Crystal record: FeMoPAs (P3m1)

The starting structure is that of MnAs (P6_3/mmc), with half of the As replaced by P and Mn replaced by equal parts of Mo and Fe in one ordered arrangement.

Method
PBEsol: plane-wave DFT (VASP), gave the structure
MACE-MPA-0: machine-learned potential, relaxed for itself

Computing times, on virtual CPUs of a shared server
Method | k-points | One run
PBEsol (VASP) | 14×14×7 | 71 s on 1 CPU
r2SCAN (VASP) | 14×14×7 | 4.7 min on 1 CPU
MACE-MPA-0 | n/a | under 1 s on 1 CPU
One run is the wall time to compute the 4-atom cell from scratch, at fixed geometry with those k-points, plus any analysis of its bands, orbitals and charges, which differs between methods.

A machine-learned potential finds that this structure, once disturbed, distorts and gains at least 23 meV per atom. The density of states is a broadened average over interpolated bands, and can be 20% or more from the value at the Fermi level itself. The properties listed below are for a state with no moment on Fe. The formation energy's elemental references include orthorhombic P. The Fermi velocity is from interpolated bands, which at times puts it 10 to 20% too low.

Structure
The crystal is trigonal, P3m1 (No. 156), with a = 3.296 Å, c = 5.813 Å. Its sites are P 1c (2/3, 1/3, 0.714); Fe 1a (0, 0, 0.516); As 1b (1/3, 2/3, 0.281); Mo 1a (0, 0, 0.989).

Stability
At 0 K, MACE-MPA-0 finds it unstable, with imaginary vibration in a supercell of 16 atoms (down to 133i cm⁻¹).

Properties
Property | Method and value
Formation energy (eV/atom) | PBEsol gives −0.432, MACE-MPA-0 gives −0.343
Volume per atom (Å³) | PBEsol gives 13.67, MACE-MPA-0 gives 13.93
Bulk modulus (GPa) | MACE-MPA-0 gives 186
Density of states at E_F (states/eV per atom) | PBEsol gives 0.65
Mean Fermi velocity (10⁵ m/s) | PBEsol gives 2.8

It has no band gap in PBEsol, and the states at the Fermi level are mainly Fe d and Mo d.